Relaxed structures: Ca2Ni

Films of Ca2Ni were cut with (001) or (100) faces. Each has the bulk's composition, and bare surfaces. The in-plane lattice was held at the bulk's, and all atoms relaxed.

The (001) surface of Ca2Ni (Cmcm), 11.9 Å film, relaxed in r2SCAN:
18
Lattice="10.1984 -0.0204 0 -0.8711 4.1445 0 0 0 22.9332" pbc="T T F"
Ca 2.829 2.758 6.176
Ca 8.433 3.936 6.304
Ni 0.336 2.234 6.908
Ca 6.172 1.297 8.213
Ni 9.035 1.899 8.521
Ca 1.461 0.307 8.635
Ca 3.27 2.851 10.443
Ca 7.883 3.821 10.434
Ni 0.078 2.18 10.452
Ca 1.445 0.304 12.499
Ca 6.057 1.273 12.491
Ni 9.249 1.944 12.481
Ca 7.866 3.817 14.298
Ni 0.292 2.225 14.412
Ca 3.155 2.827 14.72
Ni 8.992 1.89 16.025
Ca 0.894 0.188 16.629
Ca 6.498 1.366 16.757

The (001) surface of Ca2Ni (Cmcm), 11.9 Å film, relaxed in PBEsol:
18
Lattice="10.072 0.0001 0 -0.8521 4.0544 0 0 0 22.9332" pbc="T T F"
Ca 2.841 2.714 6.254
Ca 8.271 3.855 6.381
Ni 0.353 2.191 6.9
Ca 6.091 1.28 8.299
Ni 8.913 1.873 8.532
Ca 1.442 0.303 8.644
Ni 0.128 2.144 10.46
Ca 3.215 2.792 10.465
Ca 7.802 3.756 10.453
Ca 1.418 0.298 12.481
Ca 6.005 1.262 12.468
Ni 9.092 1.911 12.474
Ca 7.778 3.751 14.29
Ni 0.307 2.181 14.401
Ca 3.129 2.774 14.634
Ni 8.867 1.864 16.033
Ca 0.949 0.199 16.552
Ca 6.379 1.341 16.679

The (100) surface of Ca2Ni (Cmcm), 8.3 Å film, relaxed in r2SCAN:
24
Lattice="19.9523 0 0 0 4.0235 0 0 0 19.2148" pbc="T T F"
Ca 11.61 1.006 6.033
Ca 8.342 3.018 6.033
Ca 17.131 1.006 6.414
Ca 2.821 3.018 6.414
Ni 19.58 1.006 7.291
Ni 0.372 3.018 7.291
Ni 9.372 1.006 7.73
Ni 10.58 3.018 7.73
Ca 5.858 1.006 8.156
Ca 14.094 3.018 8.156
Ca 1.459 1.006 9.337
Ca 18.493 3.018 9.337
Ca 11.435 1.006 9.877
Ca 8.517 3.018 9.877
Ca 15.834 1.006 11.059
Ca 4.118 3.018 11.059
Ni 19.348 1.006 11.485
Ni 0.604 3.018 11.485
Ni 9.604 1.006 11.924
Ni 10.348 3.018 11.924
Ca 7.155 1.006 12.801
Ca 12.798 3.018 12.801
Ca 1.634 1.006 13.182
Ca 18.318 3.018 13.182

The (100) surface of Ca2Ni (Cmcm), 8.3 Å film, relaxed in PBEsol:
24
Lattice="19.7134 0 0 0 3.973 0 0 0 19.2148" pbc="T T F"
Ca 11.462 0.993 6.139
Ca 8.252 2.98 6.139
Ca 16.794 0.993 6.514
Ca 2.919 2.98 6.514
Ni 19.286 0.993 7.26
Ni 0.428 2.98 7.26
Ni 9.205 0.993 7.831
Ni 10.509 2.98 7.831
Ca 5.897 0.993 8.256
Ca 13.816 2.98 8.256
Ca 1.42 0.993 9.28
Ca 18.293 2.98 9.28
Ca 11.277 0.993 9.934
Ca 8.437 2.98 9.934
Ca 15.754 0.993 10.959
Ca 3.959 2.98 10.959
Ni 19.061 0.993 11.384
Ni 0.652 2.98 11.384
Ni 9.429 0.993 11.954
Ni 10.285 2.98 11.954
Ca 6.938 0.993 12.701
Ca 12.776 2.98 12.701
Ca 1.605 0.993 13.076
Ca 18.108 2.98 13.076
